Tetragonal Nd2NiGa12 from first principles

The starting structure is Materials Project mp-864627.

VASP relaxed the atoms and the lattice in PBE, with PBE PAW potentials (Ni_pv, Ga_d, Nd_3), a 520 eV cutoff, Gaussian smearing of 0.1 eV and 5×5×2 k-points along the computed cell's own vectors. The spins are collinear and spin–orbit coupling is left out, so no moment has an orbital part. An atom's moment is the part within a sphere round it, so the atoms' moments needn't add up to the cell's.

Computing times, on virtual CPUs of a shared Intel Xeon server
Method | k-points | Work | Runs | Total CPU time
PBE (VASP) | 5×5×2 | 1 cell of 30 atoms, relaxed | 4 | 6.8 h
A total includes any relaxation, mostly from another method's geometry, and further runs for band edges, spin states, other properties or references, whose cells and meshes can differ.

The 4f electrons of Nd are frozen in the core, as in Nd³⁺, so no computed moment includes theirs. By Hund's rules the free ion has 3.27 μB, from spin and orbit together, and a crystal's field can lower that. The PBE formation energy is against the pure elements, each relaxed by the same method, and has no fitted corrections. In a test on known compounds, such values lay typically 0.05 eV per atom from measured enthalpies, and over 0.18 in one case of ten. It doesn't show whether the crystal is stable against other compounds.

The crystal is tetragonal (P4/nbm). Its 30-atom cell in JSON:
{"lattice_angstrom": [[6.0706, 0.0, 0.0], [0.0, 6.0706, 0.0], [0.0, 0.0, 15.5246]], "species": ["Ni", "Ni", "Ga", "Ga", "Ga", "Ga", "Ga", "Ga", "Ga", "Ga", "Ga", "Ga", "Ga", "Ga", "Ga", "Ga", "Ga", "Ga", "Ga", "Ga", "Ga", "Ga", "Ga", "Ga", "Ga", "Ga", "Nd", "Nd", "Nd", "Nd"], "fractional": [[0.5, 0.0, 0.0], [0.0, 0.5, 0.0], [0.328, 0.828, 0.4285], [0.672, 0.172, 0.4285], [0.328, 0.172, 0.5715], [0.672, 0.828, 0.5715], [0.172, 0.672, 0.5715], [0.828, 0.328, 0.5715], [0.828, 0.672, 0.4285], [0.172, 0.328, 0.4285], [0.2503, 0.7503, 0.9163], [0.7497, 0.2497, 0.9163], [0.2503, 0.2497, 0.0837], [0.7497, 0.7503, 0.0837], [0.2497, 0.7497, 0.0837], [0.7503, 0.2503, 0.0837], [0.7503, 0.7497, 0.9163], [0.2497, 0.2503, 0.9163], [0.5, 0.5, 0.3405], [0.5, 0.5, 0.6595], [0.0, 0.0, 0.6595], [0.0, 0.0, 0.3405], [0.5, 0.5, 0.1822], [0.5, 0.5, 0.8178], [0.0, 0.0, 0.8178], [0.0, 0.0, 0.1822], [0.5, 0.0, 0.2437], [0.5, 0.0, 0.7563], [0.0, 0.5, 0.7563], [0.0, 0.5, 0.2437]]}

Spin moments in μB, without the 4f electrons of Nd, in the same order of atoms:
PBE: 0.00 0.00 0.00 0.00 0.00 0.00 0.00 0.00 0.00 0.00 0.00 0.00 0.00 0.00 0.00 0.00 0.00 0.00 0.00 0.00 0.00 0.00 0.00 0.00 0.00 0.00 0.00 0.00 0.00 0.00

Property | Method and value
Net spin moment of the 30-atom cell, without the 4f electrons of Nd | PBE gives 0.00 μB
Formation energy | PBE gives −0.404 eV/atom
Volume | PBE gives 19.07 Å³ per atom

In PBE the state given has no atom with a moment of 0.1 μB or more, and no gap or one of under 0.1 eV. Its spins started with sizes of 1.5 μB on Ni. The crystal was first relaxed from a start with parallel spins, and one other pattern of signs was then tried at that geometry. That ended with much the same moments as the first. An order that wasn't tried may lie lower. The relaxation kept the symmetry of the atoms and their starting spins. Any distortions of under 0.02 Å were then averaged out.